Relaxed structures: Hf3VS2Se6

One point defect at a time was put into Hf3VS2Se6: S vacancy (next to 1 Hf and 2 V); Hf vacancy (next to 1 S and 5 Se). The perfect cell has 36 atoms. Its lattice was held, and the atoms relaxed.

Hf3VS2Se6 (Cm), spin-polarized, relaxed in rVV10:
{"group": "Cm", "cell": {"a": 13.716, "b": 3.706, "c": 12.729, "beta": 117.79}, "sites": [["Hf", "2a", 0.002, 0.5, 0.2439], ["Hf", "2a", 0.4904, 0, 0.7538], ["Hf", "2a", 0.4983, 0.5, 0.5031], ["S", "2a", 0.378, 0.5, 0.6083], ["S", "2a", 0.3854, 0, 0.8691], ["Se", "2a", 0.1235, 0.5, 0.1327], ["Se", "2a", 0.1278, 0, 0.9029], ["Se", "2a", 0.132, 0.5, 0.6544], ["Se", "2a", 0.1324, 0, 0.3983], ["Se", "2a", 0.3673, 0, 0.3478], ["Se", "2a", 0.3685, 0.5, 0.0914], ["V", "2a", 0.4946, 0.5, 0.9944]]}

A neutral S vacancy (next to 1 Hf and 2 V) in Hf3VS2Se6 (Cm), 36-atom cell, spin-polarized, relaxed in r2SCAN+D3(BJ):
35
Lattice="6.8318 -5.519 -0.0553 6.8318 5.519 -0.0553 1.1213 5.519 11.1417" pbc="T T T"
V 6.939 -5.129 0.116
V 6.939 1.449 0.116
Se 11.433 0.041 0.852
Se 4.601 1.798 0.907
Se 4.443 -1.84 1.013
Se 7.63 3.679 1.228
Se 7.783 -3.569 1.59
Se 7.783 -0.11 1.59
Hf 12.136 1.892 2.622
Hf 5.43 3.679 2.584
Hf 5.304 -0.052 2.677
Se 9.79 1.855 3.827
Se 3.038 3.679 3.846
Se 2.958 -0.016 3.882
Se 6.303 -1.84 4.328
Se 6.283 1.839 4.324
Se 6.283 5.52 4.324
Hf 10.763 0.048 5.426
Hf 3.931 1.792 5.481
Hf 10.737 3.679 5.591
S 8.53 3.679 6.749
S 8.579 -0.055 6.777
S 8.579 7.414 6.777
Se 11.714 1.834 7.133
Se 5.002 3.679 7.149
Se 11.714 5.525 7.133
Hf 2.768 3.679 8.217
Hf 9.25 1.846 8.396
Hf 9.25 5.513 8.396
S 7.123 1.851 9.629
S 7.123 5.508 9.629
Se 10.287 3.679 9.956
Se 3.333 5.498 10.04
Se 10.164 7.379 9.985
V 7.93 3.679 11.04

A neutral S vacancy (next to 1 Hf and 2 V) in Hf3VS2Se6 (Cm), 36-atom cell, spin-polarized, relaxed in rVV10:
35
Lattice="6.8574 -5.5591 -0.0895 6.8574 5.5591 -0.0895 1.0706 5.5591 11.2477" pbc="T T T"
V 6.942 -5.161 0.068
V 6.942 1.455 0.068
Se 11.438 0.034 0.793
Se 4.581 1.819 0.882
Se 4.438 -1.853 0.987
Se 7.679 3.706 1.204
Se 7.834 -3.596 1.569
Se 7.834 -0.11 1.569
Hf 12.195 1.901 2.587
Hf 5.453 3.706 2.577
Hf 5.338 -0.048 2.676
Se 9.795 1.873 3.8
Se 2.937 -0.02 3.889
Se 3.017 3.706 3.859
Se 6.34 -1.853 4.368
Se 6.321 1.855 4.361
Se 6.321 5.557 4.361
Hf 10.785 0.055 5.421
Hf 3.928 1.798 5.511
Hf 10.759 3.706 5.602
S 8.554 -0.05 6.78
S 8.51 3.706 6.76
S 8.554 7.462 6.78
Se 11.744 1.847 7.185
Se 5.01 3.706 7.22
Se 11.744 5.565 7.185
Hf 2.73 3.706 8.266
Hf 9.217 1.85 8.423
Hf 9.217 5.562 8.423
S 7.068 1.873 9.692
S 7.068 5.539 9.692
Se 10.271 3.706 10.024
Se 3.3 5.535 10.14
Se 10.157 7.436 10.05
V 7.894 3.706 11.103

A neutral Hf vacancy (next to 1 S and 5 Se) in Hf3VS2Se6 (Cm), 36-atom cell, spin-polarized, relaxed in r2SCAN+D3(BJ):
35
Lattice="6.8318 -5.519 -0.0553 6.8318 5.519 -0.0553 1.1213 5.519 11.1417" pbc="T T T"
Se 11.415 -0.011 0.949
Se 4.583 -1.828 1.005
Se 4.559 1.84 0.996
Se 7.738 -3.679 1.411
Se 7.784 0.011 1.4
Se 7.784 3.668 1.4
Hf 12.312 1.84 2.622
Hf 5.459 0.024 2.744
Hf 5.459 3.655 2.744
Se 9.893 1.84 3.806
Se 3.135 0.04 3.908
Se 3.135 3.639 3.908
Se 6.417 1.84 4.297
Se 6.351 -1.852 4.387
Se 6.351 5.532 4.387
Hf 10.765 3.729 5.524
Hf 3.933 5.47 5.579
S 8.511 0.016 6.705
S 8.511 3.663 6.705
S 8.373 7.359 6.795
Se 11.683 1.84 7.208
Se 11.641 5.506 7.202
Se 4.809 3.693 7.257
Hf 9.195 5.591 8.206
Hf 9.206 1.84 8.313
Hf 2.363 3.608 8.261
S 7.2 1.84 9.7
S 7.13 5.508 9.665
S 7.13 9.209 9.665
Se 10.215 3.703 9.954
Se 3.383 5.495 10.01
Se 10.199 7.359 9.955
V 7.972 3.772 11.033
V 7.897 7.359 10.99
V 7.972 10.945 11.033

A neutral Hf vacancy (next to 1 S and 5 Se) in Hf3VS2Se6 (Cm), 36-atom cell, spin-polarized, relaxed in rVV10:
35
Lattice="6.8574 -5.5591 -0.0895 6.8574 5.5591 -0.0895 1.0706 5.5591 11.2477" pbc="T T T"
Se 11.439 -0.011 0.866
Se 4.562 1.853 0.949
Se 4.581 -1.842 0.956
Se 7.792 -3.706 1.403
Se 7.837 0.007 1.419
Se 7.837 3.699 1.419
Hf 12.374 1.853 2.562
Hf 5.403 0.032 2.759
Hf 5.403 3.674 2.759
Se 9.885 1.853 3.795
Se 3.071 0.036 3.898
Se 3.071 3.67 3.898
Se 6.465 1.853 4.306
Se 6.362 -1.853 4.413
Se 6.362 5.559 4.413
Hf 10.772 3.762 5.524
Hf 3.915 5.503 5.614
S 8.489 0.005 6.726
S 8.489 3.701 6.726
S 8.361 7.412 6.814
Se 11.705 1.853 7.229
Se 11.691 5.527 7.267
Se 4.834 3.739 7.357
Hf 9.231 5.63 8.227
Hf 2.374 3.635 8.316
Hf 9.16 1.853 8.356
S 7.076 5.575 9.679
S 7.076 9.25 9.679
S 7.168 1.853 9.783
Se 10.214 3.721 10.035
Se 10.228 7.412 10.032
Se 3.357 5.544 10.125
V 7.941 3.951 11.078
V 7.925 7.412 11.079
V 7.941 10.873 11.078
